Monoclinic In3Ga3As2P4 from first principles

This crystal was derived from InGaAs2 (R3m; itself made from GaAs by substitution) by replacing 66.7% of the As by P in an ordered pattern.

Method
PBEsol: plane-wave DFT (VASP), gave the structure
HSE06: hybrid DFT (VASP), at the PBEsol geometry
MACE-MPA-0: machine-learned potential, relaxed for itself

Computing times, on virtual CPUs of a shared server
Method | k-points | One run
PBEsol (VASP) | 4×4×4 | not given
r2SCAN (GPAW) | 4×4×4 | 9.7 min on 2 CPUs
HSE06 (VASP) | 2×2×2 | not given
MACE-MPA-0 | n/a | under 1 s on 1 CPU
One run is the wall time to compute the 12-atom cell from scratch, at fixed geometry with those k-points, plus any analysis of its bands, orbitals and charges, which differs between methods.

The formation energy's elemental references include orthorhombic P.

Structure
{"space_group": "Cm (No. 8)", "abc_angstrom": [7.013, 12.147, 7.039], "angles": [90, 109.41, 90], "sites": [["Ga", "4b", 0.3362, 0.3285, 0.9973], ["Ga", "2a", 0.3271, 0, 0.0052], ["P", "4b", 0.2032, 0.1672, 0.1106], ["As", "2a", 0.7039, 0, 0.1104], ["P", "4b", 0.2137, 0.3324, 0.6424], ["As", "2a", 0.2146, 0, 0.64], ["In", "4b", 0.3355, 0.1709, 0.4951], ["In", "2a", 0.8272, 0, 0.5037]]}

Stability
At 0 K, MACE-MPA-0 finds no imaginary vibration at the zone centre. Its PBEsol energy of mixing from InGaAs2 and InGaP2 in the R3m structure is +4 meV/atom.

Properties
Property | Method and value
Band gap (eV) | PBEsol gives 0.33, HSE06 gives 1.23
Formation energy (eV/atom) | PBEsol gives −0.250, MACE-MPA-0 gives −0.292
Volume per atom (Å³) | PBEsol gives 23.57, MACE-MPA-0 gives 24.73
Bulk modulus (GPa) | MACE-MPA-0 gives 65
Harmonic-mean electron mass (m_e) | PBEsol gives 0.044
Harmonic-mean hole mass (m_e) | PBEsol gives 0.10

In PBEsol the gap is direct in this ordered cell; the valence edge is mainly P p and As p; the conduction edge is mainly Ga s and P s.